Crystal record: CrPtTe4 (P-3m1)

The starting structure is that of PtTe2 (P-3m1), with 1/2 of the Pt replaced by Cr in one ordered arrangement.

Structure relaxed by PBEsol in the program GPAW. Relaxed separately: the machine-learned potential PET-OMat-S.

Computing times, on virtual CPUs of a shared server
Method | k-points | One run
PBEsol (GPAW) | 11×11×4 | 2.8 min on 6 CPUs
PET-OMat-S | n/a | under 1 s on 1 CPU
One run is the wall time to compute the 6-atom cell from scratch, at fixed geometry with those k-points, plus any analysis of its bands, orbitals and charges, which differs between methods.

The density of states is a broadened average over interpolated bands, and can be 20% or more from the value at the Fermi level itself. Bulk CrPtTe4 was computed with parallel spins. At its relaxed geometry under PBE+D3(BJ), the lower of two antiparallel starts ends within 15 meV per magnetic atom, so the true order is left open.

data_CrPtTe4
_symmetry_space_group_name_H-M 'P-3m1'
_symmetry_Int_Tables_number 164
_cell_length_a 3.956
_cell_length_b 3.956
_cell_length_c 10.833
_cell_angle_alpha 90
_cell_angle_beta 90
_cell_angle_gamma 120
loop_
_atom_site_label
_atom_site_fract_x
_atom_site_fract_y
_atom_site_fract_z
Cr1 0 0 0
Te1 0.6667 0.3333 0.3728
Te2 0.3333 0.6667 0.132
Pt1 0 0 0.5

At 0 K, PBEsol finds no imaginary vibration at the zone centre.

Formation energy (eV/atom): PET-OMat-S gives −0.320
Spin moment per atom (μB): PBEsol gives 0.46
Volume per atom (Å³): PBEsol gives 24.46, PET-OMat-S gives 26.23
Bulk modulus (GPa): PET-OMat-S gives 40
Density of states at E_F (states/eV per atom): PBEsol gives 0.30
Highest phonon at Γ (cm⁻¹): PBEsol gives 224, PET-OMat-S gives 204

It has no band gap in PBEsol, and the states at the Fermi level are mainly Te p and Cr d.